Crystal record: As4S4TeSe (Imm2)

This crystal was built from Sb2S2Te (I41md; itself made from Ga2S2Te by substitution) by replacing Sb by As, then replacing 50% of the Te by Se in an ordered pattern.

The geometry is from r2SCAN+D3(BJ) (VASP, 450 eV cutoff) under symmetry constraints. Single-point runs followed with the hybrid PBE0@PBE (GPAW). Values from rev-vdW-DF2 (VASP) follow a separate relaxation.

Computing times, on virtual CPUs of a shared Intel Xeon server
Method | k-points | One run
r2SCAN+D3(BJ) (VASP) | 6×6×6 | not given
r2SCAN+D3(BJ) (GPAW) | 6×6×6 | 6.1 min on 8 CPUs
rev-vdW-DF2 (VASP) | 6×6×6 | not given
GLLB-SC (GPAW) | 6×6×6 | 3 min on 4 CPUs
PBE0@PBE (GPAW) | 3×3×3 | 3.6 min on 2 CPUs
One run is the wall time to compute the 10-atom cell from scratch, at fixed geometry with those k-points, plus any analysis of its bands, orbitals and charges, which differs between methods.

The PBE0@PBE k-mesh misses a band edge, which was reached by a step of 0.24 eV along the r2SCAN+D3(BJ) bands. Spin-orbit coupling is left out of the properties listed below, though the crystal holds Te. The formation energy's elemental references include the S8 molecule.

Property | r2SCAN+D3(BJ) | PBE0@PBE | rev-vdW-DF2
Band gap (eV) | 1.73 | 2.84 | 1.18
Formation energy (eV/atom) | −0.024 | n/a | −0.029
Volume per atom (Å³) | 28.24 | n/a | 26.32
Harmonic-mean electron mass (m_e) | 0.732 | n/a | 0.613

In r2SCAN+D3(BJ) the gap is indirect; the conduction edge is mainly As p and S p. PBEsol+D3 in the program GPAW disagrees on the volume per atom, giving 23.61 Å³.

At 0 K, the machine-learned potential PET-OMat-S+D3(BJ) finds it unstable, with imaginary vibration at the zone centre (down to 29i cm⁻¹).

The crystal is orthorhombic (Imm2). Its primitive cell in extended XYZ format, in Å:
10
Lattice="-3.1813 3.1475 7.0516 3.1813 -3.1475 7.0516 3.1813 3.1475 -7.0516" pbc="T T T"
S 0 4.73 1.95
S 1.595 3.147 5.418
S -1.595 3.147 5.418
S 0 1.565 1.95
As 1.596 3.147 2.187
As 3.181 1.554 5.717
As 1.585 0 9.239
As 3.181 -1.554 5.717
Se 3.181 0 3.77
Te 0 0 7.05